Relaxed structures: WO3

Films of WO3 with (100) faces were cut to different thicknesses. Each has the bulk's composition, and bare surfaces. The in-plane lattice was held at the bulk's, and all atoms relaxed.

The (100) surface of WO3 (P4/ncc), 5.3 Å film, relaxed in PBEsol (VASP):
16
Lattice="5.2721 0 0 0 7.8324 0 0 0 17.8511" pbc="T T F"
O 4.511 1.813 6.471
O 0.761 5.729 6.471
W 0.01 1.641 7.99
W 5.262 5.557 7.99
O 1.818 2.075 8.139
O 5.14 3.771 8.117
O 3.454 5.992 8.139
O 0.132 7.688 8.117
O 2.504 0.145 9.734
O 4.454 1.841 9.712
O 2.768 4.061 9.734
O 0.818 5.757 9.712
W 2.646 2.275 9.861
W 2.626 6.191 9.861
O 1.875 2.103 11.38
O 3.397 6.02 11.38

The (100) surface of WO3 (P4/ncc), 7.9 Å film, relaxed in PBEsol (VASP):
24
Lattice="5.2721 0 0 0 7.8324 0 0 0 20.4871" pbc="T T F"
O 5.019 1.913 6.247
O 0.253 5.829 6.247
W 0.135 1.701 7.902
W 5.137 5.617 7.902
O 5.182 3.829 8.046
O 0.09 7.745 8.046
O 1.874 2.048 8.469
O 3.399 5.964 8.469
O 4.24 1.924 9.377
O 1.032 5.84 9.377
O 2.636 0.096 10.244
W 2.636 2.243 10.244
O 2.636 4.013 10.244
W 2.636 6.159 10.244
O 1.032 1.924 11.11
O 4.24 5.84 11.11
O 3.399 2.048 12.019
O 1.874 5.964 12.019
O 0.09 3.829 12.441
O 5.182 7.745 12.441
W 5.137 1.701 12.585
W 0.135 5.617 12.585
O 0.253 1.913 14.24
O 5.019 5.829 14.24

The (100) surface of WO3 (P4/ncc), 10.5 Å film, relaxed in PBEsol (VASP):
32
Lattice="5.2721 0 0 0 7.8324 0 0 0 23.1232" pbc="T T F"
O 4.945 1.701 6.271
O 0.327 5.617 6.271
W 0.084 1.517 7.925
W 5.188 5.433 7.925
O 4.946 3.666 8.055
O 0.326 7.583 8.055
O 1.729 2.139 8.589
O 3.543 6.055 8.589
O 4.065 1.556 9.269
O 1.207 5.472 9.269
W 2.613 2.177 10.284
O 2.971 3.905 10.321
W 2.659 6.093 10.284
O 2.301 7.821 10.321
O 1 2.157 11.257
O 4.273 6.073 11.257
O 3.636 1.76 11.866
O 1.636 5.676 11.866
O 0.335 0.011 12.802
W 5.249 1.739 12.839
O 4.937 3.928 12.802
W 0.023 5.655 12.839
O 1.429 2.361 13.855
O 3.843 6.277 13.855
O 4.365 1.777 14.534
O 0.907 5.693 14.534
O 2.31 0.25 15.068
O 2.962 4.166 15.068
W 2.72 2.4 15.198
W 2.552 6.316 15.198
O 2.309 2.215 16.852
O 2.963 6.131 16.852

The (100) surface of WO3 (P4/ncc), 13.2 Å film, relaxed in PBEsol (VASP):
40
Lattice="5.2721 0 0 0 7.8324 0 0 0 25.7592" pbc="T T F"
O 5.021 1.857 6.245
O 0.251 5.773 6.245
W 0.111 1.653 7.908
W 5.161 5.57 7.908
O 5.066 3.787 8.048
O 0.206 7.703 8.048
O 1.786 2.131 8.571
O 3.486 6.048 8.571
O 4.135 1.792 9.302
O 1.137 5.708 9.302
O 2.491 0.085 10.331
W 2.633 2.236 10.303
O 2.781 4.001 10.331
W 2.639 6.153 10.303
O 1.008 2.053 11.28
O 4.264 5.969 11.28
O 3.668 1.972 11.877
O 1.604 5.888 11.877
O 0 0.005 12.88
W 0 1.779 12.88
O 0 3.921 12.88
W 0 5.695 12.88
O 1.604 1.972 13.882
O 3.668 5.888 13.882
O 4.264 2.053 14.48
O 1.008 5.969 14.48
O 2.781 0.085 15.428
O 2.491 4.001 15.428
W 2.639 2.236 15.456
W 2.633 6.153 15.456
O 1.137 1.792 16.457
O 4.135 5.708 16.457
O 3.486 2.131 17.188
O 1.786 6.048 17.188
O 0.206 3.787 17.711
O 5.066 7.703 17.711
W 5.161 1.653 17.851
W 0.111 5.57 17.851
O 0.251 1.857 19.514
O 5.021 5.773 19.514
